Relaxed structures: Ba2CdZnO2S2

Films of Ba2CdZnO2S2 with (11-20) faces were cut to different thicknesses. Each has the bulk's composition, and bare surfaces. Indices refer to the conventional cell of the ordered crystal (P3m1). The in-plane lattice was held at the bulk's, and all atoms relaxed.

The (11-20) surface of Ba2CdZnO2S2 (P3m1), 4.1 Å film, relaxed in HSE06:
16
Lattice="12.3339 0 0 0 7.1528 0 0 0 15.0483" pbc="T T F"
S 10.073 1.176 6.401
Ba 5.865 1.172 6.458
Ba 12.216 3.593 6.469
S 3.664 3.602 6.618
O 0.827 5.75 6.932
O 6.838 6.193 6.991
Zn 2.631 5.558 7.202
Cd 8.876 6.336 7.192
Zn 2.631 1.981 7.846
Cd 8.876 2.76 7.857
O 0.827 2.174 8.117
O 6.838 2.617 8.057
S 3.664 0.026 8.431
Ba 12.216 0.017 8.579
Ba 5.865 4.748 8.59
S 10.073 4.752 8.647

The (11-20) surface of Ba2CdZnO2S2 (P3m1), 4.1 Å film, relaxed in PBEsol:
16
Lattice="12.103 0 0 0 7.0956 0 0 0 15.0483" pbc="T T F"
Ba 5.746 1.152 6.443
S 9.91 1.152 6.403
Ba 11.992 3.575 6.457
S 3.6 3.581 6.62
O 0.796 5.744 6.901
O 6.686 6.11 6.973
Zn 2.587 5.522 7.205
Cd 8.717 6.277 7.207
Zn 2.587 1.974 7.844
Cd 8.717 2.729 7.841
O 0.796 2.196 8.148
O 6.686 2.563 8.076
S 3.6 0.033 8.429
Ba 11.992 0.027 8.591
Ba 5.746 4.7 8.605
S 9.91 4.7 8.645

The (11-20) surface of Ba2CdZnO2S2 (P3m1), 4.1 Å film, relaxed in r2SCAN:
16
Lattice="12.281 0 0 0 7.1591 0 0 0 15.0483" pbc="T T F"
Ba 5.844 1.165 6.428
S 10.031 1.165 6.387
Ba 12.176 3.606 6.442
S 3.635 3.618 6.626
O 0.824 5.781 6.92
O 6.8 6.172 6.981
Zn 2.62 5.569 7.21
Cd 8.841 6.333 7.2
Zn 2.62 1.99 7.839
Cd 8.841 2.753 7.849
O 0.824 2.202 8.128
O 6.8 2.593 8.067
S 3.635 0.038 8.423
Ba 12.176 0.026 8.607
Ba 5.844 4.744 8.62
S 10.031 4.745 8.661

The (11-20) surface of Ba2CdZnO2S2 (P3m1), 4.1 Å film, relaxed in r2SCAN+rVV10:
16
Lattice="12.1818 0 0 0 7.1321 0 0 0 15.0483" pbc="T T F"
Ba 5.799 1.151 6.419
S 9.952 1.156 6.375
Ba 12.079 3.602 6.434
S 3.608 3.61 6.612
O 0.81 5.785 6.904
O 6.736 6.122 6.963
Zn 2.602 5.562 7.203
Cd 8.774 6.295 7.192
Zn 2.602 1.996 7.846
Cd 8.774 2.729 7.856
O 0.81 2.219 8.144
O 6.736 2.556 8.086
S 3.608 0.044 8.436
Ba 12.079 0.036 8.614
Ba 5.799 4.717 8.629
S 9.952 4.722 8.673

The (11-20) surface of Ba2CdZnO2S2 (P3m1), 6.1 Å film, relaxed in HSE06:
24
Lattice="12.3339 0 0 0 7.1528 0 0 0 17.0967" pbc="T T F"
S 9.8 1.413 6.35
Ba 6.109 1.324 6.44
Ba 0.125 3.429 6.411
S 3.502 3.442 6.577
O 0.832 5.689 6.718
O 6.82 6.23 6.69
Cd 8.866 6.356 6.865
Zn 2.63 5.507 7.05
O 6.803 2.346 8.548
O 0.78 2.394 8.548
Zn 2.706 2.414 8.548
Cd 8.975 2.384 8.548
Ba 5.921 4.81 8.548
S 9.961 4.796 8.548
S 3.557 7.099 8.548
Ba 12.228 7.116 8.548
Zn 2.63 5.507 10.047
Cd 8.866 6.356 10.232
O 0.832 5.689 10.379
O 6.82 6.23 10.407
S 3.502 3.442 10.52
Ba 6.109 1.324 10.656
S 9.8 1.413 10.747
Ba 0.125 3.429 10.685

The (11-20) surface of Ba2CdZnO2S2 (P3m1), 6.1 Å film, relaxed in PBEsol:
24
Lattice="12.103 0 0 0 7.0956 0 0 0 17.0967" pbc="T T F"
Ba 6 1.303 6.441
S 9.607 1.397 6.351
Ba 0.122 3.419 6.42
S 3.436 3.424 6.593
O 0.808 5.681 6.723
O 6.674 6.145 6.688
Cd 8.71 6.296 6.921
Zn 2.588 5.469 7.104
O 6.654 2.303 8.548
Cd 8.823 2.337 8.548
O 0.746 2.399 8.548
Zn 2.672 2.4 8.548
Ba 5.797 4.747 8.548
S 9.82 4.72 8.548
S 3.514 7.08 8.548
Ba 11.984 7.087 8.548
Zn 2.588 5.469 9.992
Cd 8.71 6.296 10.176
O 0.808 5.681 10.374
O 6.674 6.145 10.409
S 3.436 3.424 10.503
Ba 6 1.303 10.656
S 9.607 1.397 10.745
Ba 0.122 3.419 10.677

The (11-20) surface of Ba2CdZnO2S2 (P3m1), 6.1 Å film, relaxed in r2SCAN:
24
Lattice="12.281 0 0 0 7.1591 0 0 0 17.0967" pbc="T T F"
S 9.764 1.398 6.345
Ba 6.059 1.3 6.427
Ba 0.112 3.457 6.399
S 3.485 3.468 6.586
O 0.839 5.726 6.713
O 6.788 6.202 6.676
Cd 8.833 6.351 6.887
Zn 2.622 5.52 7.082
O 6.767 2.309 8.548
O 0.778 2.43 8.548
Zn 2.697 2.449 8.548
Cd 8.938 2.358 8.548
Ba 5.9 4.783 8.548
S 9.943 4.77 8.548
S 3.548 7.128 8.548
Ba 12.175 7.156 8.548
Zn 2.622 5.52 10.015
Cd 8.833 6.351 10.21
O 0.839 5.726 10.384
O 6.788 6.202 10.421
S 3.485 3.468 10.511
Ba 6.059 1.3 10.67
Ba 0.112 3.457 10.698
S 9.764 1.398 10.752

The (11-20) surface of Ba2CdZnO2S2 (P3m1), 6.1 Å film, relaxed in r2SCAN+rVV10:
24
Lattice="12.1818 0 0 0 7.1321 0 0 0 17.0967" pbc="T T F"
S 9.683 1.388 6.342
Ba 6.005 1.286 6.424
Ba 0.104 3.455 6.399
S 3.462 3.462 6.587
O 0.827 5.728 6.709
O 6.727 6.158 6.669
Cd 8.767 6.311 6.892
Zn 2.606 5.514 7.085
Ba 12.071 0.014 8.548
O 6.705 2.281 8.548
Cd 8.87 2.333 8.548
O 0.764 2.439 8.548
Zn 2.682 2.443 8.548
Ba 5.855 4.749 8.548
S 9.877 4.737 8.548
S 3.533 7.119 8.548
Zn 2.606 5.514 10.012
Cd 8.767 6.311 10.205
O 0.827 5.728 10.387
O 6.727 6.158 10.428
S 3.462 3.462 10.51
Ba 6.005 1.286 10.672
Ba 0.104 3.455 10.697
S 9.683 1.388 10.755

The (11-20) surface of Ba2CdZnO2S2 (P3m1), 8.2 Å film, relaxed in HSE06:
32
Lattice="12.3339 0 0 0 7.1528 0 0 0 19.145" pbc="T T F"
S 9.933 1.346 6.319
Ba 5.971 1.289 6.414
Ba 0.141 3.432 6.383
S 3.559 3.498 6.651
O 6.801 6.254 6.748
O 0.842 5.663 6.785
Cd 8.848 6.396 6.933
Zn 2.631 5.517 7.185
O 6.815 2.334 8.42
Cd 8.954 2.38 8.401
Ba 12.246 0.002 8.509
O 0.797 2.402 8.496
Zn 2.696 2.399 8.534
Ba 5.995 4.765 8.537
S 9.882 4.79 8.55
S 3.535 7.14 8.578
Ba 5.995 1.189 10.608
S 9.882 1.214 10.595
S 3.535 3.563 10.568
Ba 12.246 3.579 10.636
O 0.797 5.978 10.649
Zn 2.696 5.976 10.611
O 6.815 5.911 10.725
Cd 8.954 5.957 10.744
Zn 2.631 1.941 11.96
Cd 8.848 2.82 12.212
O 0.842 2.087 12.36
O 6.801 2.678 12.397
S 3.559 7.074 12.494
Ba 5.971 4.865 12.731
S 9.933 4.922 12.826
Ba 0.141 7.008 12.762

The (11-20) surface of Ba2CdZnO2S2 (P3m1), 8.2 Å film, relaxed in PBEsol:
32
Lattice="12.103 0 0 0 7.0956 0 0 0 19.145" pbc="T T F"
S 9.726 1.341 6.33
Ba 5.891 1.294 6.409
Ba 0.142 3.401 6.4
S 3.491 3.462 6.683
O 0.816 5.637 6.77
O 6.643 6.186 6.752
Cd 8.68 6.347 6.992
Zn 2.586 5.468 7.222
O 6.674 2.307 8.437
Cd 8.809 2.343 8.432
Ba 12.013 0.013 8.507
O 0.763 2.399 8.518
Zn 2.661 2.385 8.566
Ba 5.865 4.718 8.552
S 9.732 4.735 8.553
S 3.473 7.094 8.584
Ba 5.865 1.171 10.593
S 9.732 1.187 10.592
S 3.473 3.546 10.561
Ba 12.013 3.56 10.638
O 0.763 5.947 10.627
Zn 2.661 5.933 10.579
O 6.674 5.854 10.708
Cd 8.809 5.891 10.713
Zn 2.586 1.92 11.923
Cd 8.68 2.8 12.153
O 0.816 2.09 12.375
O 6.643 2.638 12.393
S 3.491 7.01 12.462
Ba 5.891 4.842 12.736
Ba 0.142 6.949 12.745
S 9.726 4.889 12.815

The (11-20) surface of Ba2CdZnO2S2 (P3m1), 8.2 Å film, relaxed in r2SCAN:
32
Lattice="12.281 0 0 0 7.1591 0 0 0 19.145" pbc="T T F"
S 9.883 1.34 6.304
Ba 5.944 1.287 6.385
Ba 0.134 3.442 6.367
S 3.541 3.511 6.667
O 6.759 6.244 6.74
O 0.845 5.683 6.766
Cd 8.805 6.403 6.956
Zn 2.621 5.519 7.206
O 6.787 2.318 8.411
Cd 8.926 2.364 8.405
Ba 12.199 0.018 8.504
O 0.796 2.423 8.499
Zn 2.69 2.422 8.548
Ba 5.966 4.754 8.547
S 9.854 4.778 8.547
S 3.511 7.154 8.574
Ba 5.966 1.175 10.598
S 9.854 1.199 10.598
S 3.511 3.574 10.571
Ba 12.199 3.597 10.641
O 0.796 6.003 10.646
Zn 2.69 6.002 10.597
O 6.787 5.897 10.734
Cd 8.926 5.944 10.74
Zn 2.621 1.939 11.939
Cd 8.805 2.823 12.189
O 0.845 2.103 12.379
O 6.759 2.664 12.405
S 3.541 7.09 12.478
Ba 5.944 4.866 12.76
S 9.883 4.919 12.841
Ba 0.134 7.022 12.778

The (11-20) surface of Ba2CdZnO2S2 (P3m1), 8.2 Å film, relaxed in r2SCAN+rVV10:
32
Lattice="12.1818 0 0 0 7.1321 0 0 0 19.145" pbc="T T F"
S 9.791 1.334 6.303
Ba 5.907 1.285 6.379
Ba 0.123 3.437 6.372
S 3.515 3.497 6.669
O 6.692 6.205 6.734
O 0.835 5.679 6.755
Cd 8.734 6.366 6.964
Zn 2.604 5.506 7.205
O 6.73 2.298 8.419
Cd 8.863 2.341 8.419
Ba 12.1 0.028 8.503
O 0.781 2.429 8.505
S 9.79 4.75 8.546
S 3.489 0.004 8.578
Zn 2.674 2.416 8.554
Ba 5.914 4.728 8.552
Ba 5.914 1.162 10.593
S 9.79 1.184 10.599
S 3.489 3.57 10.567
Ba 12.1 3.594 10.642
O 0.781 5.995 10.64
Zn 2.674 5.982 10.591
O 6.73 5.864 10.726
Cd 8.863 5.907 10.726
Zn 2.604 1.94 11.94
Cd 8.734 2.8 12.181
O 0.835 2.113 12.39
O 6.692 2.638 12.411
S 3.515 7.063 12.477
Ba 5.907 4.851 12.766
S 9.791 4.901 12.842
Ba 0.123 7.003 12.773

The (11-20) surface of Ba2CdZnO2S2 (P3m1), 10.2 Å film, relaxed in HSE06:
40
Lattice="12.3339 0 0 0 7.1528 0 0 0 21.1934" pbc="T T F"
S 9.892 1.36 6.303
Ba 6.013 1.313 6.401
Ba 0.164 3.43 6.37
S 3.537 3.48 6.666
O 6.8 6.26 6.722
O 0.86 5.664 6.784
Cd 8.848 6.384 6.909
Zn 2.64 5.516 7.218
O 6.809 2.35 8.435
Cd 8.953 2.385 8.417
Ba 12.219 0.006 8.479
O 0.793 2.387 8.487
Ba 5.939 4.771 8.493
S 9.948 4.767 8.484
Zn 2.698 2.392 8.587
S 3.56 7.145 8.617
Ba 6.1 1.167 10.597
S 9.784 1.22 10.597
Ba 0.022 3.603 10.597
S 3.444 3.557 10.597
O 6.835 5.908 10.597
Cd 8.949 5.911 10.597
O 0.791 6.009 10.597
Zn 2.676 6.001 10.597
Zn 2.698 2.392 12.607
S 3.56 7.145 12.576
Ba 12.219 0.006 12.714
O 0.793 2.387 12.706
Ba 5.939 4.771 12.7
S 9.948 4.767 12.71
O 6.809 2.35 12.759
Cd 8.953 2.385 12.776
Zn 2.64 5.516 13.976
Cd 8.848 6.384 14.285
O 0.86 5.664 14.41
S 3.537 3.48 14.528
O 6.8 6.26 14.471
Ba 6.013 1.313 14.792
Ba 0.164 3.43 14.823
S 9.892 1.36 14.89

The (11-20) surface of Ba2CdZnO2S2 (P3m1), 10.2 Å film, relaxed in PBEsol:
40
Lattice="12.103 0 0 0 7.0956 0 0 0 21.1934" pbc="T T F"
S 9.68 1.356 6.32
Ba 5.936 1.32 6.402
Ba 0.159 3.402 6.387
S 3.471 3.449 6.699
O 6.644 6.193 6.736
O 0.833 5.637 6.787
Cd 8.682 6.334 6.985
Zn 2.594 5.466 7.27
Cd 8.8 2.354 8.446
Ba 11.986 0.015 8.495
O 6.662 2.326 8.456
O 0.761 2.378 8.498
Ba 5.812 4.727 8.516
S 9.795 4.712 8.502
S 3.497 0.002 8.639
Zn 2.664 2.37 8.606
Ba 5.97 1.154 10.597
S 9.623 1.206 10.597
S 3.38 3.53 10.597
Ba 0.021 3.577 10.597
Zn 2.645 5.95 10.597
O 6.702 5.856 10.597
Cd 8.811 5.854 10.597
O 0.763 5.973 10.597
S 3.497 0.002 12.554
Zn 2.664 2.37 12.587
Ba 11.986 0.015 12.698
O 6.662 2.326 12.738
O 0.761 2.378 12.696
Cd 8.8 2.354 12.748
Ba 5.812 4.727 12.677
S 9.795 4.712 12.692
Zn 2.594 5.466 13.923
Cd 8.682 6.334 14.208
O 0.833 5.637 14.407
S 3.471 3.449 14.494
O 6.644 6.193 14.457
Ba 5.936 1.32 14.792
Ba 0.159 3.402 14.806
S 9.68 1.356 14.874

The (11-20) surface of Ba2CdZnO2S2 (P3m1), 10.2 Å film, relaxed in r2SCAN:
40
Lattice="12.281 0 0 0 7.1591 0 0 0 21.1934" pbc="T T F"
S 9.842 1.357 6.289
Ba 0.154 3.442 6.35
Ba 5.981 1.311 6.373
S 3.518 3.493 6.678
O 6.759 6.25 6.704
O 0.864 5.684 6.767
Cd 8.805 6.391 6.931
Zn 2.629 5.518 7.241
O 6.775 2.334 8.426
Cd 8.918 2.372 8.417
Ba 12.172 0.019 8.476
O 0.793 2.404 8.48
Ba 5.914 4.764 8.495
S 9.918 4.757 8.479
Zn 2.692 2.409 8.592
S 3.536 7.156 8.62
Ba 6.059 1.162 10.597
S 9.753 1.216 10.597
Ba 0.017 3.613 10.597
S 3.429 3.561 10.597
O 6.814 5.907 10.597
Cd 8.929 5.907 10.597
O 0.795 6.023 10.597
Zn 2.675 6.015 10.597
Zn 2.692 2.409 12.601
S 3.536 7.156 12.574
Ba 12.172 0.019 12.718
O 0.793 2.404 12.713
Ba 5.914 4.764 12.698
S 9.918 4.757 12.715
O 6.775 2.334 12.767
Cd 8.918 2.372 12.776
Zn 2.629 5.518 13.952
Cd 8.805 6.391 14.263
O 0.864 5.684 14.426
S 3.518 3.493 14.515
O 6.759 6.25 14.489
Ba 5.981 1.311 14.82
Ba 0.154 3.442 14.844
S 9.842 1.357 14.904

The (11-20) surface of Ba2CdZnO2S2 (P3m1), 10.2 Å film, relaxed in r2SCAN+rVV10:
40
Lattice="12.1818 0 0 0 7.1321 0 0 0 21.1934" pbc="T T F"
S 9.753 1.352 6.292
Ba 5.933 1.304 6.374
Ba 0.142 3.434 6.355
S 3.491 3.482 6.682
O 6.694 6.21 6.704
O 0.85 5.68 6.763
Cd 8.735 6.358 6.946
Zn 2.609 5.505 7.246
O 6.713 2.316 8.434
Cd 8.851 2.356 8.427
Ba 12.071 0.028 8.484
O 0.781 2.406 8.485
Ba 5.864 4.738 8.506
S 9.851 4.731 8.485
S 3.516 0.006 8.625
Zn 2.678 2.4 8.597
Ba 6.004 1.154 10.597
S 9.685 1.208 10.597
Ba 0.013 3.603 10.597
S 3.41 3.555 10.597
O 6.761 5.88 10.597
Cd 8.87 5.878 10.597
O 0.786 6.009 10.597
Zn 2.665 5.992 10.597
S 3.516 0.006 12.568
Zn 2.678 2.4 12.597
Ba 12.071 0.028 12.71
O 0.781 2.406 12.708
Ba 5.864 4.738 12.688
S 9.851 4.731 12.708
O 6.713 2.316 12.76
Cd 8.851 2.356 12.766
Zn 2.609 5.505 13.948
Cd 8.735 6.358 14.247
O 0.85 5.68 14.43
S 3.491 3.482 14.512
O 6.694 6.21 14.49
Ba 5.933 1.304 14.82
Ba 0.142 3.434 14.838
S 9.753 1.352 14.901
